Relaxed structures: Hf3ZrS4Se4

In Hf3ZrS4Se4, one S atom in 12 (next to 3 Hf) was replaced by P or Cl. All runs used one cell of 36 atoms, in which the atoms and the lattice relaxed.

P substituting for S (next to 3 Hf) in Hf3ZrS4Se4 (P3m1), 1 in 12, relaxed in PBE+D3(BJ) (GPAW):
{"group": "R3", "cell": {"a": 12.662, "c": 17.665}, "sites": [["Hf", "9b", 0.0007, 0.1676, 0.0035], ["Hf", "9b", 0.1631, 0, 0.34], ["Hf", "9b", 0.1664, 0.4991, 0.3368], ["P", "3a", 0, 0, 0.4226], ["S", "3a", 0, 0, 0.0831], ["S", "3a", 0, 0, 0.7497], ["S", "9b", 0, 0.4981, 0.4171], ["S", "9b", 0.0016, 0.5005, 0.7512], ["S", "9b", 0.1667, 0.335, 0.4179], ["Se", "9b", 0.0001, 0.8334, 0.2447], ["Se", "9b", 0.0011, 0.3344, 0.9112], ["Se", "9b", 0.1659, 0.1658, 0.5769], ["Se", "9b", 0.1665, 0.1664, 0.9106], ["Zr", "9b", 0.0002, 0.6671, 0.3383]]}

Cl substituting for S (next to 3 Hf) in Hf3ZrS4Se4 (P3m1), 1 in 12, relaxed in PBE+D3(BJ) (GPAW):
{"group": "R3", "cell": {"a": 12.665, "c": 17.828}, "sites": [["Cl", "3a", 0, 0, 0.9166], ["Hf", "9b", 0.0001, 0.1759, 0.8323], ["Hf", "9b", 0.0017, 0.166, 0.1721], ["Hf", "9b", 0.1659, 0.0017, 0.5052], ["S", "3a", 0, 0, 0.2522], ["S", "3a", 0, 0, 0.5853], ["S", "9b", 0.0018, 0.498, 0.5836], ["S", "9b", 0.1644, 0.3351, 0.5837], ["S", "9b", 0.1664, 0.3334, 0.2516], ["Se", "9b", 0.0001, 0.337, 0.7441], ["Se", "9b", 0.0002, 0.8342, 0.4126], ["Se", "9b", 0.1651, 0.165, 0.7455], ["Se", "9b", 0.1662, 0.1661, 0.0795], ["Zr", "9b", 0.0009, 0.6669, 0.5051]]}
